Crystal record: Ta2Pt3SSe9 (P3m1)

This crystal was derived from V2Pt3SSe9 (P3m1; itself made from PtSe2 by substitution) by replacing V by Ta.

GPAW relaxed the cell in PBE+D3(BJ), with GPAW's PBE PAW data sets, plane waves to 550 eV, Gaussian smearing of 0.1 eV, D3(BJ) dispersion. That geometry also served for LAK (VASP).

Computing times, on virtual CPUs of a shared server
Method | k-points | One run
PBE+D3(BJ) (GPAW) | 11×11×2 | 2.7 min on 8 CPUs
LAK (VASP) | 11×11×2 | not given
One run is the wall time to compute the 15-atom cell from scratch, at fixed geometry with those k-points, plus any analysis of its bands, orbitals and charges, which differs between methods.

The density of states is a broadened average over interpolated bands, and can be 20% or more from the value at the Fermi level itself. The formation energy's elemental references include the S8 molecule.

The crystal is trigonal, P3m1 (No. 156), with a = 3.631 Å, c = 27.227 Å. Its sites are S 1b (1/3, 2/3, 0.0467); Ta 1a (0, 0, 0.9957), 1a (0, 0, 0.2059); Se 1c (2/3, 1/3, 0.1477), 1c (2/3, 1/3, 0.3626), 1b (1/3, 2/3, 0.2641), 1c (2/3, 1/3, 0.5504), 1b (1/3, 2/3, 0.4625), 1c (2/3, 1/3, 0.7381), 1b (1/3, 2/3, 0.6504), 1c (2/3, 1/3, 0.9368), 1b (1/3, 2/3, 0.8381); Pt 1a (0, 0, 0.4128), 1a (0, 0, 0.6004), 1a (0, 0, 0.7878).

Method | Formation energy (eV/atom) | Volume per atom (Å³) | Density of states within 0.4 eV of E_F (states/eV per atom)
PBE+D3(BJ) | −0.526 | 20.73 | 0.38
LAK | n/a | n/a | 0.30

It has no band gap in PBE+D3(BJ), and the states at the Fermi level are mainly Ta d and Se p.